Relaxed structures: Mo2GaC

Shear strain was applied to Mo2GaC between [1-100] and [11-20]. The strain is the decrease of the right angle between them, in hundredths of a radian. Only the atoms relaxed in the strained cells.

Mo2GaC (P-6m2), +0.75% shear strain between [1-100] and [11-20], relaxed in r2SCAN (VASP):
{"group": "Pm", "cell": {"a": 2.905, "b": 7.102, "c": 2.914, "beta": 119.68}, "sites": [["C", "1b", 0.6667, 0.5, 0.3356], ["Ga", "1a", 0.3333, 0, 0.665], ["Mo", "2c", 0, 0.3069, 0.9997]]}

Mo2GaC (P-6m2), +0.75% shear strain between [1-100] and [11-20], relaxed in PBEsol (VASP):
{"group": "Pm", "cell": {"a": 2.885, "b": 7.068, "c": 2.895, "beta": 119.68}, "sites": [["C", "1b", 0.6667, 0.5, 0.3355], ["Ga", "1a", 0.3334, 0, 0.6653], ["Mo", "2c", 0, 0.3069, 0.9996]]}

Mo2GaC (P-6m2), +1.5% shear strain between [1-100] and [11-20], relaxed in r2SCAN (VASP):
{"group": "Pm", "cell": {"a": 2.896, "b": 7.102, "c": 2.915, "beta": 119.35}, "sites": [["C", "1b", 0.6667, 0.5, 0.338], ["Ga", "1a", 0.3331, 0, 0.6635], ["Mo", "2c", 0.0001, 0.3068, 0.9992]]}

Mo2GaC (P-6m2), +1.5% shear strain between [1-100] and [11-20], relaxed in PBEsol (VASP):
{"group": "Pm", "cell": {"a": 2.876, "b": 7.068, "c": 2.895, "beta": 119.35}, "sites": [["C", "1b", 0.6666, 0.5, 0.3377], ["Ga", "1a", 0.3334, 0, 0.6639], ["Mo", "2c", 0, 0.3069, 0.9992]]}

Mo2GaC (P-6m2), +2.25% shear strain between [1-100] and [11-20], relaxed in r2SCAN (VASP):
{"group": "Pm", "cell": {"a": 2.886, "b": 7.102, "c": 2.915, "beta": 119.03}, "sites": [["C", "1b", 0.6667, 0.5, 0.3404], ["Ga", "1a", 0.333, 0, 0.6622], ["Mo", "2c", 0.0001, 0.3067, 0.9987]]}

Mo2GaC (P-6m2), +2.25% shear strain between [1-100] and [11-20], relaxed in PBEsol (VASP):
{"group": "Pm", "cell": {"a": 2.866, "b": 7.068, "c": 2.895, "beta": 119.03}, "sites": [["C", "1b", 0.6666, 0.5, 0.34], ["Ga", "1a", 0.3336, 0, 0.6625], ["Mo", "2c", 0.9999, 0.3068, 0.9987]]}
